Relaxed structures: YSc2N3

A uniaxial stress strained YSc2N3 along [010]. Positive strain is tensile. Indices refer to the conventional cell of the ordered crystal (C2/m). On the cubic axes of the simpler crystal in which Sc and Y aren't told apart, [010] is of the type <110>. The atoms and the rest of the lattice relaxed, so that the only stress is the imposed one.

YSc2N3 (C2/m), relaxed in LDA (VASP):
{"group": "C2/m", "cell": {"a": 16.794, "b": 3.232, "c": 5.601, "beta": 109.47}, "sites": [["N", "4i", 0.0794, 0.5, 0.2403], ["N", "4i", 0.0803, 0, 0.7523], ["N", "4i", 0.2472, 0, 0.2308], ["Sc", "2a", 0, 0, 0], ["Sc", "2d", 0, 0.5, 0.5], ["Sc", "4i", 0.1652, 0.5, 0.9971], ["Y", "4i", 0.1648, 0, 0.5]]}

YSc2N3 (C2/m), -1.5% uniaxial strain along [010], relaxed in LDA (VASP):
{"group": "C2/m", "cell": {"a": 16.846, "b": 3.184, "c": 5.618, "beta": 109.45}, "sites": [["N", "4i", 0.0793, 0.5, 0.2397], ["N", "4i", 0.0804, 0, 0.7518], ["N", "4i", 0.2469, 0, 0.2306], ["Sc", "2a", 0, 0, 0], ["Sc", "2d", 0, 0.5, 0.5], ["Sc", "4i", 0.1651, 0.5, 0.9969], ["Y", "4i", 0.1648, 0, 0.4999]]}

YSc2N3 (C2/m), -0.75% uniaxial strain along [010], relaxed in LDA (VASP):
{"group": "C2/m", "cell": {"a": 16.82, "b": 3.208, "c": 5.61, "beta": 109.46}, "sites": [["N", "4i", 0.0793, 0.5, 0.24], ["N", "4i", 0.0804, 0, 0.752], ["N", "4i", 0.2471, 0, 0.2307], ["Sc", "2a", 0, 0, 0], ["Sc", "2d", 0, 0.5, 0.5], ["Sc", "4i", 0.1652, 0.5, 0.997], ["Y", "4i", 0.1648, 0, 0.5]]}

YSc2N3 (C2/m), +0.75% uniaxial strain along [010], relaxed in LDA (VASP):
{"group": "C2/m", "cell": {"a": 16.768, "b": 3.256, "c": 5.593, "beta": 109.47}, "sites": [["N", "4i", 0.0795, 0.5, 0.2407], ["N", "4i", 0.0802, 0, 0.7526], ["N", "4i", 0.2474, 0, 0.2309], ["Sc", "2a", 0, 0, 0], ["Sc", "2d", 0, 0.5, 0.5], ["Sc", "4i", 0.1652, 0.5, 0.9973], ["Y", "4i", 0.1648, 0, 0.5001]]}

YSc2N3 (C2/m), +1.5% uniaxial strain along [010], relaxed in LDA (VASP):
{"group": "C2/m", "cell": {"a": 16.742, "b": 3.281, "c": 5.584, "beta": 109.46}, "sites": [["N", "4i", 0.0796, 0.5, 0.241], ["N", "4i", 0.0802, 0, 0.7528], ["N", "4i", 0.2475, 0, 0.231], ["Sc", "2a", 0, 0, 0], ["Sc", "2d", 0, 0.5, 0.5], ["Sc", "4i", 0.1652, 0.5, 0.9974], ["Y", "4i", 0.1648, 0, 0.5002]]}

YSc2N3 (C2/m), +1.5% uniaxial strain along [010], other dimensions held, relaxed in LDA (VASP):
{"group": "C2/m", "cell": {"a": 16.794, "b": 3.281, "c": 5.601, "beta": 109.47}, "sites": [["N", "4i", 0.0796, 0.5, 0.241], ["N", "4i", 0.0802, 0, 0.7527], ["N", "4i", 0.2475, 0, 0.2311], ["Sc", "2a", 0, 0, 0], ["Sc", "2d", 0, 0.5, 0.5], ["Sc", "4i", 0.1653, 0.5, 0.9974], ["Y", "4i", 0.1648, 0, 0.5001]]}
